Relaxed structures: CaCu2O2

The amount of Co in CaCu2O2 was varied, by putting it in place of one Cu atom in cells of 20 and 10 atoms. In each cell the atoms and the lattice relaxed.

CaCu2O2 (I41/amd), relaxed in optB88-vdW (SIESTA):
{"group": "I4_1/amd", "origin": 2, "cell": {"a": 5.259, "c": 9.617}, "sites": [["Ca", "4b", 0, 0.25, 0.375], ["Cu", "8c", 0, 0, 0], ["O", "8e", 0, 0.25, 0.1388]]}

Co substituting for Cu in CaCu2O2 (I41/amd), 12.5% Co, spin-polarized, relaxed in r2SCAN (VASP):
20
Lattice="3.0164 4.6524 -2.5534 -2.8237 4.5668 2.5921 5.7884 0.1293 5.0904" pbc="T T T"
Cu 1.471 1.187 0.002
O 3.485 4.712 0.018
Ca 5.814 4.716 -0.019
Co 2.973 3.516 1.28
Cu 0.177 8.046 1.326
O 2.46 2.321 2.543
O 3.005 6.984 2.548
Ca 0.132 2.317 2.58
O 0.117 4.616 2.604
O 5.961 4.727 2.559
Cu 1.561 5.8 2.576
Cu 4.475 5.846 2.558
Cu 2.946 3.553 3.827
Cu 4.359 1.255 5.102
O 5.773 2.435 5.092
Ca 5.76 4.725 5.123
O 3.424 4.76 5.123
Ca 3.151 7.004 5.12
O 5.486 6.969 5.12
Cu 2.947 3.538 6.398

Co substituting for Cu in CaCu2O2 (I41/amd), 12.5% Co, spin-polarized, relaxed in PBEsol (Quantum ESPRESSO):
20
Lattice="3.0404 4.5845 -2.5046 -2.8033 4.4852 2.566 5.7996 0.1675 5.0252" pbc="T T T"
Cu 1.485 1.185 0.012
O 3.568 4.629 0.048
Ca 5.867 4.675 -0.005
Co 2.994 3.476 1.274
Cu 0.197 7.898 1.356
O 2.421 2.324 2.499
O 6.004 4.689 2.532
Cu 4.503 5.768 2.535
O 3.037 6.892 2.526
Ca 0.121 2.278 2.552
O 0.148 4.546 2.587
Cu 1.593 5.719 2.557
Cu 2.988 3.54 3.757
Cu 4.374 1.268 5.039
O 5.784 2.431 5.04
O 3.516 4.704 5.062
Ca 5.822 4.693 5.076
Ca 3.163 6.912 5.062
O 5.469 6.902 5.076
Cu 2.972 3.51 6.322

Co substituting for Cu in CaCu2O2 (I41/amd), 12.5% Co, spin-polarized, relaxed in optB88-vdW (SIESTA):
20
Lattice="3.0091 4.7151 -2.5552 -2.778 4.6099 2.6062 5.7271 0.1629 5.096" pbc="T T T"
Cu 1.463 1.222 0.005
O 3.453 4.799 0.045
Ca 5.807 4.788 -0.018
Co 2.958 3.571 1.285
Cu 0.196 8.122 1.369
O 2.462 2.343 2.525
O 3.004 7.118 2.546
Ca 0.108 2.354 2.588
O 0.133 4.634 2.63
O 5.941 4.768 2.567
Cu 1.569 5.876 2.588
Cu 4.453 5.921 2.565
Cu 2.942 3.631 3.808
Cu 4.317 1.295 5.111
O 5.702 2.537 5.099
Ca 5.75 4.806 5.142
O 3.386 4.865 5.134
Ca 3.114 7.109 5.13
O 5.479 7.05 5.138
Cu 2.928 3.6 6.414

Co substituting for Cu in CaCu2O2 (I41/amd), 25% Co, spin-polarized, relaxed in r2SCAN (VASP):
10
Lattice="0 0.0549 -5.8758 -5.1749 0 0 -2.5875 4.5849 -2.9861" pbc="T T T"
O -5.175 4.608 -8.31
Cu -2.587 3.487 -7.381
O -5.175 2.366 -6.452
Ca -5.175 4.586 -6.033
Cu -3.881 1.194 -5.888
Cu -1.294 1.194 -5.888
O -2.587 4.598 -5.878
Co -2.587 3.459 -4.443
O -2.587 2.32 -3.008
Ca -5.175 2.333 -2.853

Co substituting for Cu in CaCu2O2 (I41/amd), 25% Co, spin-polarized, relaxed in PBEsol (Quantum ESPRESSO):
10
Lattice="0 0.0565 -5.6805 -5.1767 0 0 -2.5884 4.5512 -2.8884" pbc="T T T"
O -5.177 4.568 -8.036
Cu -2.588 3.463 -7.137
O -5.177 2.357 -6.238
Ca -5.177 4.539 -5.775
Cu -3.883 1.187 -5.693
Cu -1.294 1.187 -5.693
Co -2.588 3.435 -4.296
O -2.588 2.278 -2.924
O -5.177 0.04 -2.781
Ca -5.177 2.33 -2.818

Co substituting for Cu in CaCu2O2 (I41/amd), 25% Co, spin-polarized, relaxed in optB88-vdW (SIESTA):
10
Lattice="0 0.0557 -5.6692 -5.251 0 0 -2.6255 4.6617 -2.881" pbc="T T T"
O -5.251 4.646 -8.069
Cu -2.625 3.545 -7.121
O -5.251 2.445 -6.173
Ca -5.251 4.662 -5.764
Cu -3.938 1.214 -5.681
Cu -1.313 1.214 -5.681
Co -2.625 3.517 -4.287
O -2.625 2.303 -2.921
O -5.251 0.07 -2.771
Ca -5.251 2.373 -2.809
